Relaxed structures: In2AlP3

One point defect at a time was put into In2AlP3: P vacancy (next to 1 Al and 3 In); Al interstitial; P interstitial. The perfect cell has 24 atoms. Its lattice was held, and the atoms relaxed.

In2AlP3 (C222), relaxed in r2SCAN:
{"group": "C222", "cell": {"a": 5.755, "b": 17.261, "c": 5.762}, "sites": [["Al", "4h", 0, 0.1683, 0.5], ["In", "2a", 0, 0, 0], ["In", "2c", 0, 0.5, 0.5], ["In", "4g", 0, 0.3303, 0], ["P", "4k", 0.25, 0.25, 0.724], ["P", "8l", 0.2377, 0.0883, 0.2595]]}

In2AlP3 (C222), relaxed in PBEsol:
{"group": "C222", "cell": {"a": 5.736, "b": 17.2, "c": 5.736}, "sites": [["Al", "4g", 0, 0.1681, 0], ["In", "2b", 0, 0.5, 0], ["In", "2d", 0, 0, 0.5], ["In", "4h", 0, 0.3304, 0.5], ["P", "4k", 0.25, 0.25, 0.2247], ["P", "8l", 0.2383, 0.0881, 0.7591]]}

A neutral P vacancy (next to 1 Al and 3 In) in In2AlP3 (C222), 24-atom cell, spin-polarized, relaxed in r2SCAN:
23
Lattice="5.7554 0 5.7616 -5.7554 0 5.7616 2.8777 -8.6304 0" pbc="T T T"
P 1.497 -4.242 1.525
Al 2.857 -5.715 2.837
Al 0.008 -2.943 2.882
P 4.297 -4.307 4.173
P -1.501 -4.215 4.228
P 1.492 -7.091 4.251
P 1.332 -1.512 4.26
In 8.567 -8.599 5.721
In -0.06 -5.691 5.713
In 5.765 -5.75 5.757
In 2.878 -2.858 5.758
In -0.244 -0.177 5.815
In -2.633 -2.542 6.005
P 4.151 -7.157 7.206
P -1.543 -7.104 7.217
P 1.468 -4.348 7.305
P 4.399 -1.512 7.264
In -2.885 -0.154 8.436
In 5.742 -8.588 8.589
Al 2.896 -5.73 8.672
Al 0.318 -3.171 8.946
P 1.439 -7.167 9.915
P 1.419 -1.472 10.068

A neutral P vacancy (next to 1 Al and 3 In) in In2AlP3 (C222), 24-atom cell, spin-polarized, relaxed in PBEsol:
23
Lattice="5.7358 0 5.7363 -5.7358 0 5.7363 2.8679 -8.6001 0" pbc="T T T"
P 1.473 -4.247 1.519
Al 2.845 -5.707 2.824
Al -0.002 -2.933 2.882
P 4.281 -4.287 4.142
P 1.326 -1.494 4.246
P 1.5 -7.076 4.254
P -1.517 -4.171 4.252
In 8.529 -8.568 5.675
In -0.057 -5.668 5.682
In 5.747 -5.735 5.702
In 2.872 -2.846 5.724
In -0.222 -0.167 5.84
In -2.656 -2.533 6.044
P -1.539 -7.087 7.166
P 4.165 -7.114 7.188
P 4.387 -1.504 7.227
P 1.476 -4.339 7.257
In -2.888 -0.186 8.349
In 5.74 -8.556 8.561
Al 2.892 -5.7 8.647
Al 0.313 -3.136 8.873
P 1.417 -7.167 9.833
P 1.435 -1.466 10.036

A neutral Al interstitial in In2AlP3 (C222), 24-atom cell, relaxed in r2SCAN:
25
Lattice="5.7554 0 5.7616 -5.7554 0 5.7616 2.8777 -8.6304 0" pbc="T T T"
P 1.403 -4.28 1.59
Al 2.862 -5.616 2.884
Al -0.012 -2.89 2.881
In 2.878 0 2.939
P -1.439 -4.315 4.145
P 1.541 -7.072 4.227
P 4.317 -4.315 4.202
P 1.374 -1.547 4.27
In 8.564 -8.627 5.763
In 5.751 -5.689 5.771
In 0.001 -5.64 5.76
In -2.879 -2.99 5.76
In 2.882 -2.942 5.771
Al -2.878 0 5.751
In 0.069 -0.004 5.763
P -1.558 -7.053 7.296
P 4.253 -7.094 7.254
P -1.32 -1.577 7.296
P 4.38 -1.536 7.254
P 1.475 -4.35 7.352
Al 2.89 -5.74 8.642
Al 0.016 -3.014 8.646
In 2.878 0 8.564
P 1.504 -7.084 10.032
P 1.337 -1.558 9.988

A neutral Al interstitial in In2AlP3 (C222), 24-atom cell, relaxed in PBEsol:
25
Lattice="5.7358 0 5.7363 -5.7358 0 5.7363 2.8679 -8.6001 0" pbc="T T T"
P 1.398 -4.27 1.582
Al 2.855 -5.605 2.871
Al -0.01 -2.877 2.868
In 2.868 0 2.935
P -1.434 -4.3 4.127
P 1.53 -7.054 4.212
P 4.302 -4.3 4.186
P 1.374 -1.542 4.257
In 8.532 -8.597 5.737
In 5.73 -5.666 5.746
In 0.005 -5.615 5.732
In -2.873 -2.985 5.732
In 2.873 -2.934 5.746
Al -2.868 0 5.728
In 0.071 -0.003 5.737
P 4.241 -7.07 7.22
P 4.362 -1.531 7.22
P -1.54 -7.038 7.256
P 1.47 -4.331 7.318
P -1.328 -1.562 7.256
In 2.868 0 8.524
Al 2.878 -5.723 8.605
Al 0.013 -2.995 8.607
P 1.337 -1.546 9.948
P 1.494 -7.058 9.993

A neutral P interstitial in In2AlP3 (C222), 24-atom cell, relaxed in r2SCAN:
25
Lattice="5.7554 0 5.7616 -5.7554 0 5.7616 2.8777 -8.6304 0" pbc="T T T"
In 2.937 -8.543 0.097
P 1.612 -4.187 1.766
Al 0.106 -2.757 2.862
In 5.693 -8.452 3.134
Al 2.897 -5.692 3.1
P -1.139 -4.545 3.745
P 4.377 -4.273 4.341
P 1.413 -7.05 4.353
P 1.392 -1.497 4.386
In -2.308 -2.504 4.696
In -0.26 -0.158 5.722
In -0.081 -5.558 5.853
In 5.866 -5.591 5.88
In 2.946 -2.856 5.872
P -2.16 -3.455 6.966
P 4.131 -7.126 7.05
P 4.401 -1.387 7.335
P -1.512 -7.014 7.388
P 1.44 -4.228 7.401
P -1.459 -1.477 7.635
Al 2.879 -5.751 8.512
In 5.667 -8.404 8.568
Al 0.021 -2.889 8.785
P 1.328 -1.341 9.969
P 1.609 -6.982 10.116

A neutral P interstitial in In2AlP3 (C222), 24-atom cell, relaxed in PBEsol:
25
Lattice="5.7358 0 5.7363 -5.7358 0 5.7363 2.8679 -8.6001 0" pbc="T T T"
In 2.922 -8.515 0.108
P 1.608 -4.167 1.735
Al 0.117 -2.735 2.841
In 5.67 -8.417 3.12
Al 2.874 -5.667 3.087
P -1.095 -4.561 3.701
P 1.394 -7.027 4.337
P 4.356 -4.251 4.316
P 1.397 -1.492 4.374
In -2.289 -2.528 4.666
In -0.259 -0.157 5.689
In -0.077 -5.536 5.835
In 5.835 -5.566 5.86
In 2.946 -2.845 5.855
P -2.114 -3.472 6.948
P 4.102 -7.101 7.007
P 4.372 -1.37 7.321
P -1.51 -6.981 7.357
P 1.435 -4.205 7.371
P -1.462 -1.461 7.58
In 5.624 -8.364 8.537
Al 2.859 -5.735 8.479
Al 0.018 -2.866 8.744
P 1.332 -1.338 9.943
P 1.597 -6.96 10.083
